Relaxed structures: K2Pb2O3

One point defect at a time was put into K2Pb2O3: K vacancy; O interstitial. The perfect cell has 28 atoms. Its lattice was held, and the atoms relaxed.

A neutral K vacancy in K2Pb2O3 (I213), 28-atom cell, spin-polarized, relaxed in r2SCAN:
{"group": "R3", "cell": {"a": 11.948, "c": 14.633}, "sites": [["K", "3a", 0, 0, 0.7245], ["K", "9b", 0.0157, 0.5272, 0.256], ["K", "9b", 0.0196, 0.5333, 0.7601], ["O", "9b", 0.0898, 0.6843, 0.932], ["O", "9b", 0.1152, 0.6792, 0.4305], ["O", "9b", 0.1795, 0.0709, 0.5691], ["O", "9b", 0.187, 0.0737, 0.0667], ["Pb", "3a", 0, 0, 0.0032], ["Pb", "3a", 0, 0, 0.4917], ["Pb", "9b", 0.0042, 0.4961, 0.5034], ["Pb", "9b", 0.0045, 0.5006, 0.0005]]}

A neutral K vacancy in K2Pb2O3 (I213), 28-atom cell, spin-polarized, relaxed in PBEsol:
{"group": "R3", "cell": {"a": 11.891, "c": 14.563}, "sites": [["K", "3a", 0, 0, 0.7238], ["K", "9b", 0.0155, 0.5281, 0.256], ["K", "9b", 0.0208, 0.5342, 0.7605], ["O", "9b", 0.0922, 0.6864, 0.9341], ["O", "9b", 0.1189, 0.6813, 0.4321], ["O", "9b", 0.1812, 0.0692, 0.5673], ["O", "9b", 0.1888, 0.072, 0.0652], ["Pb", "3a", 0, 0, 0.0023], ["Pb", "3a", 0, 0, 0.4905], ["Pb", "9b", 0.0052, 0.4955, 0.5035], ["Pb", "9b", 0.0053, 0.5, 0.0007]]}

A neutral K vacancy in K2Pb2O3 (I213), 28-atom cell, spin-polarized, relaxed in r2SCAN+rVV10:
{"group": "R3", "cell": {"a": 11.806, "c": 14.459}, "sites": [["K", "3a", 0, 0, 0.7241], ["K", "9b", 0.0169, 0.5294, 0.2563], ["K", "9b", 0.0206, 0.5346, 0.7606], ["O", "9b", 0.0941, 0.6845, 0.9328], ["O", "9b", 0.1155, 0.6801, 0.4313], ["O", "9b", 0.1804, 0.0706, 0.5686], ["O", "9b", 0.1876, 0.0725, 0.0654], ["Pb", "3a", 0, 0, 0.4892], ["Pb", "3a", 0, 0, 0.9995], ["Pb", "9b", 0.0049, 0.4937, 0.5041], ["Pb", "9b", 0.0069, 0.4987, 0.0015]]}

A neutral O interstitial in K2Pb2O3 (I213), 28-atom cell, relaxed in r2SCAN:
29
Lattice="0 8.4482 0 8.4482 0 0 0 0 -8.4482" pbc="T T T"
Pb 4.16 4.214 -8.403
Pb 4.243 8.33 -8.434
O 6.323 4.498 -8.305
O 4.22 2.041 -8.161
K 1.925 1.9 -6.563
K 6.49 2.26 -6.582
O 0.47 4.268 -6.444
O 8.118 8.436 -6.378
K 6.401 6.206 -6.199
K 1.947 6.559 -6.203
O 4.181 6.23 -4.538
Pb 0.002 4.341 -4.387
O 2.1 0.178 -4.298
Pb 4.262 8.409 -4.303
Pb 8.383 0.116 -4.226
O 6.524 3.68 -4.232
Pb 4.036 4.067 -4.245
O 8.23 6.4 -3.944
O 1.769 3.923 -3.497
K 2.259 6.402 -2.372
K 6.086 6.09 -2.302
O 4.23 4.164 -2.106
O 4.508 8.388 -2.143
K 2.301 1.876 -1.953
K 6.133 2.226 -1.94
O 8.429 2.098 -0.307
Pb 0.013 4.263 -0.148
Pb 8.369 8.376 -0.099
O 2.076 8.104 -0.044

A neutral O interstitial in K2Pb2O3 (I213), 28-atom cell, relaxed in PBEsol:
29
Lattice="0 8.4079 0 8.4079 0 0 0 0 -8.4079" pbc="T T T"
Pb 4.231 8.284 -8.389
Pb 4.137 4.208 -8.342
O 6.302 4.514 -8.249
O 4.189 2.033 -8.08
K 6.458 2.244 -6.57
K 1.908 1.874 -6.539
O 0.538 4.242 -6.414
O 8.04 8.392 -6.353
K 6.366 6.185 -6.161
K 1.937 6.536 -6.172
O 4.162 6.207 -4.554
Pb 0.004 4.302 -4.366
O 2.08 0.206 -4.275
Pb 4.244 8.386 -4.294
Pb 8.32 0.111 -4.2
O 6.476 3.621 -4.244
Pb 4.016 4.045 -4.229
O 8.166 6.357 -3.893
O 1.77 3.907 -3.44
K 2.247 6.373 -2.37
K 6.049 6.067 -2.283
O 4.211 4.157 -2.086
O 4.531 8.363 -2.135
K 2.29 1.862 -1.938
K 6.102 2.229 -1.934
O 8.385 2.084 -0.344
Pb 0.03 4.251 -0.147
O 2.066 8.02 -0.055
Pb 8.317 8.321 -0.114

A neutral O interstitial in K2Pb2O3 (I213), 28-atom cell, relaxed in r2SCAN+rVV10:
29
Lattice="0 8.3478 0 8.3478 0 0 0 0 -8.3478" pbc="T T T"
Pb 4.09 4.183 -8.289
Pb 4.219 8.205 -8.309
O 6.253 4.463 -8.232
O 4.172 2.013 -8.044
K 1.898 1.867 -6.493
K 6.424 2.241 -6.52
O 0.466 4.205 -6.366
O 8.007 8.337 -6.305
K 6.333 6.127 -6.126
K 1.909 6.484 -6.114
O 4.128 6.159 -4.506
Pb 8.338 4.274 -4.315
Pb 4.238 8.334 -4.273
Pb 8.264 0.148 -4.156
O 2.079 0.207 -4.241
O 6.405 3.637 -4.192
Pb 3.969 3.998 -4.223
O 8.138 6.335 -3.882
O 1.738 3.87 -3.401
K 6.008 6.013 -2.277
K 2.245 6.34 -2.347
O 4.162 4.107 -2.085
O 4.481 8.285 -2.115
K 2.296 1.831 -1.911
K 6.059 2.204 -1.906
O 8.34 2.071 -0.33
Pb 0.042 4.232 -0.174
Pb 8.253 8.252 -0.123
O 2.057 7.979 -0.044
